Relaxed structures: SiC

The crystal structure of SiC was changed from P3m1 to wurtzite, zinc blende or P63mc. The composition was held, and the atoms and the lattice relaxed within each structure's symmetry.

SiC (P3m1), relaxed in WC (GPAW):
{"group": "P3m1", "cell": {"a": 3.085, "c": 47.95}, "sites": [["C", "1a", 0, 0, 0.1975], ["C", "1a", 0, 0, 0.3554], ["C", "1a", 0, 0, 0.5657], ["C", "1a", 0, 0, 0.671], ["C", "1a", 0, 0, 0.7763], ["C", "1a", 0, 0, 0.9869], ["C", "1b", "1/3", "2/3", 0.0394], ["C", "1b", "1/3", "2/3", 0.1447], ["C", "1b", "1/3", "2/3", 0.25], ["C", "1b", "1/3", "2/3", 0.4606], ["C", "1b", "1/3", "2/3", 0.6185], ["C", "1b", "1/3", "2/3", 0.8289], ["C", "1b", "1/3", "2/3", 0.9341], ["C", "1c", "2/3", "1/3", 0.0922], ["C", "1c", "2/3", "1/3", 0.3026], ["C", "1c", "2/3", "1/3", 0.4079], ["C", "1c", "2/3", "1/3", 0.5132], ["C", "1c", "2/3", "1/3", 0.7238], ["C", "1c", "2/3", "1/3", 0.8816], ["Si", "1a", 0, 0, 0.1579], ["Si", "1a", 0, 0, 0.3158], ["Si", "1a", 0, 0, 0.5263], ["Si", "1a", 0, 0, 0.6315], ["Si", "1a", 0, 0, 0.7368], ["Si", "1a", 0, 0, 0.9473], ["Si", "1b", "1/3", "2/3", 0.1053], ["Si", "1b", "1/3", "2/3", 0.2106], ["Si", "1b", "1/3", "2/3", 0.4211], ["Si", "1b", "1/3", "2/3", 0.5789], ["Si", "1b", "1/3", "2/3", 0.7894], ["Si", "1b", "1/3", "2/3", 0.8947], ["Si", "1b", "1/3", "2/3", 0], ["Si", "1c", "2/3", "1/3", 0.0526], ["Si", "1c", "2/3", "1/3", 0.2631], ["Si", "1c", "2/3", "1/3", 0.3684], ["Si", "1c", "2/3", "1/3", 0.4737], ["Si", "1c", "2/3", "1/3", 0.6842], ["Si", "1c", "2/3", "1/3", 0.8421]]}
